Relaxed structures: Mg3HfZr12

In Mg3HfZr12, one Mg atom in 6 (site 1 of 2) was replaced by Ca or Cu. All runs used one cell of 32 atoms, in which the atoms and the lattice relaxed.

Mg3HfZr12 (P4/mmm), relaxed in r2SCAN:
{"group": "P4/mmm", "cell": {"a": 4.5, "c": 17.932}, "sites": [["Hf", "1b", 0, 0, 0.5], ["Mg", "1a", 0, 0, 0], ["Mg", "2g", 0, 0, 0.2485], ["Zr", "1c", 0.5, 0.5, 0], ["Zr", "1d", 0.5, 0.5, 0.5], ["Zr", "2h", 0.5, 0.5, 0.2464], ["Zr", "4i", 0, 0.5, 0.1248], ["Zr", "4i", 0, 0.5, 0.3759]]}

Mg3HfZr12 (P4/mmm), relaxed in PBEsol:
{"group": "P4/mmm", "cell": {"a": 4.44, "c": 17.656}, "sites": [["Hf", "1b", 0, 0, 0.5], ["Mg", "1a", 0, 0, 0], ["Mg", "2g", 0, 0, 0.2487], ["Zr", "1c", 0.5, 0.5, 0], ["Zr", "1d", 0.5, 0.5, 0.5], ["Zr", "2h", 0.5, 0.5, 0.2473], ["Zr", "4i", 0, 0.5, 0.1248], ["Zr", "4i", 0, 0.5, 0.3757]]}

Mg3HfZr12 (P4/mmm), relaxed in HSE06:
{"group": "P4/mmm", "cell": {"a": 4.499, "c": 17.957}, "sites": [["Hf", "1b", 0, 0, 0.5], ["Mg", "1a", 0, 0, 0], ["Mg", "2g", 0, 0, 0.2477], ["Zr", "1c", 0.5, 0.5, 0], ["Zr", "1d", 0.5, 0.5, 0.5], ["Zr", "2h", 0.5, 0.5, 0.245], ["Zr", "4i", 0, 0.5, 0.1246], ["Zr", "4i", 0, 0.5, 0.3757]]}

Ca substituting for Mg (site 1 of 2) in Mg3HfZr12 (P4/mmm), 1 in 6, relaxed in r2SCAN:
{"group": "I4/mmm", "cell": {"a": 6.402, "c": 35.973}, "sites": [["Ca", "2a", 0, 0, 0], ["Hf", "4e", 0, 0, 0.2504], ["Mg", "2b", 0, 0, 0.5], ["Mg", "4e", 0, 0, 0.1245], ["Mg", "4e", 0, 0, 0.3737], ["Zr", "4c", 0, 0.5, 0], ["Zr", "4d", 0, 0.5, 0.25], ["Zr", "8g", 0, 0.5, 0.1247], ["Zr", "16m", 0.2441, 0.2441, 0.4359], ["Zr", "16m", 0.2473, 0.2473, 0.1884]]}

Ca substituting for Mg (site 1 of 2) in Mg3HfZr12 (P4/mmm), 1 in 6, relaxed in PBEsol:
{"group": "I4/mmm", "cell": {"a": 6.317, "c": 35.386}, "sites": [["Ca", "2a", 0, 0, 0], ["Hf", "4e", 0, 0, 0.2504], ["Mg", "2b", 0, 0, 0.5], ["Mg", "4e", 0, 0, 0.1246], ["Mg", "4e", 0, 0, 0.3737], ["Zr", "4c", 0, 0.5, 0], ["Zr", "4d", 0, 0.5, 0.25], ["Zr", "8g", 0, 0.5, 0.1249], ["Zr", "16m", 0.2445, 0.2445, 0.436], ["Zr", "16m", 0.2475, 0.2475, 0.1884]]}

Ca substituting for Mg (site 1 of 2) in Mg3HfZr12 (P4/mmm), 1 in 6, relaxed in HSE06:
{"group": "I4/mmm", "cell": {"a": 6.401, "c": 36.049}, "sites": [["Ca", "2a", 0, 0, 0], ["Hf", "4e", 0, 0, 0.2504], ["Mg", "2b", 0, 0, 0.5], ["Mg", "4e", 0, 0, 0.124], ["Mg", "4e", 0, 0, 0.374], ["Zr", "4c", 0, 0.5, 0], ["Zr", "4d", 0, 0.5, 0.25], ["Zr", "8g", 0, 0.5, 0.124], ["Zr", "16m", 0.243, 0.243, 0.4359], ["Zr", "16m", 0.2474, 0.2474, 0.1883]]}

Cu substituting for Mg (site 1 of 2) in Mg3HfZr12 (P4/mmm), 1 in 6, relaxed in r2SCAN:
{"group": "I4/mmm", "cell": {"a": 6.346, "c": 35.541}, "sites": [["Cu", "2a", 0, 0, 0], ["Hf", "4e", 0, 0, 0.2496], ["Mg", "2b", 0, 0, 0.5], ["Mg", "4e", 0, 0, 0.1238], ["Mg", "4e", 0, 0, 0.3783], ["Zr", "4c", 0, 0.5, 0], ["Zr", "4d", 0, 0.5, 0.25], ["Zr", "8g", 0, 0.5, 0.1213], ["Zr", "16m", 0.242, 0.242, 0.06], ["Zr", "16m", 0.2474, 0.2474, 0.3128]]}

Cu substituting for Mg (site 1 of 2) in Mg3HfZr12 (P4/mmm), 1 in 6, relaxed in PBEsol:
{"group": "I4/mmm", "cell": {"a": 6.263, "c": 35.009}, "sites": [["Cu", "2a", 0, 0, 0], ["Hf", "4e", 0, 0, 0.2495], ["Mg", "2b", 0, 0, 0.5], ["Mg", "4e", 0, 0, 0.124], ["Mg", "4e", 0, 0, 0.3781], ["Zr", "4c", 0, 0.5, 0], ["Zr", "4d", 0, 0.5, 0.25], ["Zr", "8g", 0, 0.5, 0.1218], ["Zr", "16m", 0.2434, 0.2434, 0.0601], ["Zr", "16m", 0.2472, 0.2472, 0.3129]]}

Cu substituting for Mg (site 1 of 2) in Mg3HfZr12 (P4/mmm), 1 in 6, relaxed in HSE06:
{"group": "I4/mmm", "cell": {"a": 6.351, "c": 35.595}, "sites": [["Cu", "2a", 0, 0, 0], ["Hf", "4e", 0, 0, 0.2496], ["Mg", "2b", 0, 0, 0.5], ["Mg", "4e", 0, 0, 0.1235], ["Mg", "4e", 0, 0, 0.3787], ["Zr", "4c", 0, 0.5, 0], ["Zr", "4d", 0, 0.5, 0.25], ["Zr", "8g", 0, 0.5, 0.1206], ["Zr", "16m", 0.24, 0.24, 0.0602], ["Zr", "16m", 0.2476, 0.2476, 0.3128]]}
